Tetragonal TiRu4Ge3 from first principles

The starting structure is a calculated one from the Alexandria database (agm006075895).

Structure relaxed by r2SCAN in our DFT code. Relaxed separately: PBEsol (our DFT code) and the machine-learned potential MACE-MPA-0.

Computing times, on virtual CPUs of a shared AMD EPYC server
Method | k-points | One run
r2SCAN (our DFT code) | 8×8×8 | 49 s on 1 CPU
r2SCAN (VASP) | 8×8×8 | not given
PBEsol (our DFT code) | 8×8×8 | 33 s on 1 CPU
r2SCAN+SOC (our DFT code) | 8×8×8 | 60 s on 2 CPUs
HSE06 (our DFT code) | 8×8×8 | 59 s on 8 CPUs
MACE-MPA-0 | n/a | under 1 s on 1 CPU
One run is the wall time to compute the 8-atom cell from scratch, at fixed geometry with those k-points, plus any analysis of its bands, orbitals and charges, which differs between methods.

The density of states is a broadened average over interpolated bands, and can be 20% or more from the value at the Fermi level itself.

The crystal is tetragonal (I4/mmm). Its primitive cell in extended XYZ format, in Å:
8
Lattice="-4.2625 0 0 0 4.2625 0 2.1312 -2.1312 -6.0308" pbc="T T T"
Ti 0 0 0
Ge -2.131 2.131 0
Ge -2.131 2.131 -3.048
Ge 0 0 -2.983
Ru -2.131 0 -4.498
Ru 0 2.131 -1.533
Ru 0 2.131 -4.498
Ru -2.131 0 -1.533

Property | Method and value
Formation energy (eV/atom) | r2SCAN gives −0.469, PBEsol gives −0.491, MACE-MPA-0 gives −0.455
Volume per atom (Å³) | r2SCAN gives 13.70, PBEsol gives 13.55, MACE-MPA-0 gives 13.95
Bulk modulus (GPa) | PBEsol gives 242, MACE-MPA-0 gives 266
Density of states at E_F (states/eV per atom) | r2SCAN gives 0.13, PBEsol gives 0.14
Shear modulus (GPa) | PBEsol gives 83, MACE-MPA-0 gives 106
Debye temperature from elasticity (K) | PBEsol gives 398, MACE-MPA-0 gives 453
Highest phonon at Γ (cm⁻¹) | PBEsol gives 313, MACE-MPA-0 gives 287

It has no band gap in r2SCAN. It has none in HSE06 either.

At 0 K, PBEsol finds no imaginary vibration at the zone centre.